Relaxed structures: ScHfRuCo

In ScHfRuCo, one Hf atom in 8 was replaced by Zr or Nb. All runs used one cell of 32 atoms, in which the atoms and the lattice relaxed.

Zr substituting for Hf in ScHfRuCo (P4mm), 1 in 8, spin-polarized, relaxed in r2SCAN:
{"group": "I4mm", "cell": {"a": 9.035, "c": 12.717}, "sites": [["Co", "8d", 0, 0.2499, 0.3735], ["Co", "8d", 0, 0.2511, 0.8738], ["Hf", "2a", 0, 0, 0.253], ["Hf", "4b", 0, 0.5, 0.2529], ["Hf", "8c", 0.2493, 0.2493, 0.2528], ["Ru", "8d", 0, 0.2499, 0.1299], ["Ru", "8d", 0, 0.2505, 0.6297], ["Sc", "2a", 0, 0, 0.0017], ["Sc", "2a", 0, 0, 0.5006], ["Sc", "4b", 0, 0.5, 0.0011], ["Sc", "8c", 0.25, 0.25, 0.5009], ["Zr", "2a", 0, 0, 0.7533]]}

Zr substituting for Hf in ScHfRuCo (P4mm), 1 in 8, spin-polarized, relaxed in PBEsol:
{"group": "I4mm", "cell": {"a": 8.948, "c": 12.477}, "sites": [["Co", "8d", 0, 0.2499, 0.3733], ["Co", "8d", 0, 0.2509, 0.8735], ["Hf", "2a", 0, 0, 0.2546], ["Hf", "4b", 0, 0.5, 0.2545], ["Hf", "8c", 0.2494, 0.2494, 0.2545], ["Ru", "8d", 0, 0.25, 0.129], ["Ru", "8d", 0, 0.2503, 0.629], ["Sc", "2a", 0, 0, 0.001], ["Sc", "2a", 0, 0, 0.5], ["Sc", "4b", 0, 0.5, 0.0004], ["Sc", "8c", 0.25, 0.25, 0.5003], ["Zr", "2a", 0, 0, 0.7551]]}

Nb substituting for Hf in ScHfRuCo (P4mm), 1 in 8, spin-polarized, relaxed in r2SCAN:
{"group": "I4mm", "cell": {"a": 9.01, "c": 12.724}, "sites": [["Co", "8d", 0, 0.2444, 0.8716], ["Co", "8d", 0, 0.2503, 0.3738], ["Hf", "2a", 0, 0, 0.2527], ["Hf", "4b", 0, 0.5, 0.253], ["Hf", "8c", 0.2497, 0.2497, 0.2533], ["Nb", "2a", 0, 0, 0.7521], ["Ru", "8d", 0, 0.2464, 0.6317], ["Ru", "8d", 0, 0.2508, 0.1298], ["Sc", "2a", 0, 0, 0.0004], ["Sc", "2a", 0, 0, 0.5005], ["Sc", "4b", 0, 0.5, 0.0007], ["Sc", "8c", 0.25, 0.25, 0.0011]]}

Nb substituting for Hf in ScHfRuCo (P4mm), 1 in 8, spin-polarized, relaxed in PBEsol:
{"group": "I4mm", "cell": {"a": 8.932, "c": 12.454}, "sites": [["Co", "8d", 0, 0.2431, 0.8711], ["Co", "8d", 0, 0.2505, 0.3738], ["Hf", "2a", 0, 0, 0.2546], ["Hf", "4b", 0, 0.5, 0.2549], ["Hf", "8c", 0.2498, 0.2498, 0.2551], ["Nb", "2a", 0, 0, 0.7543], ["Ru", "8d", 0, 0.2468, 0.6307], ["Ru", "8d", 0, 0.2508, 0.1289], ["Sc", "2a", 0, 0, 0.4999], ["Sc", "2a", 0, 0, 0], ["Sc", "4b", 0, 0.5, 0.0001], ["Sc", "8c", 0.2499, 0.2499, 0.5004]]}
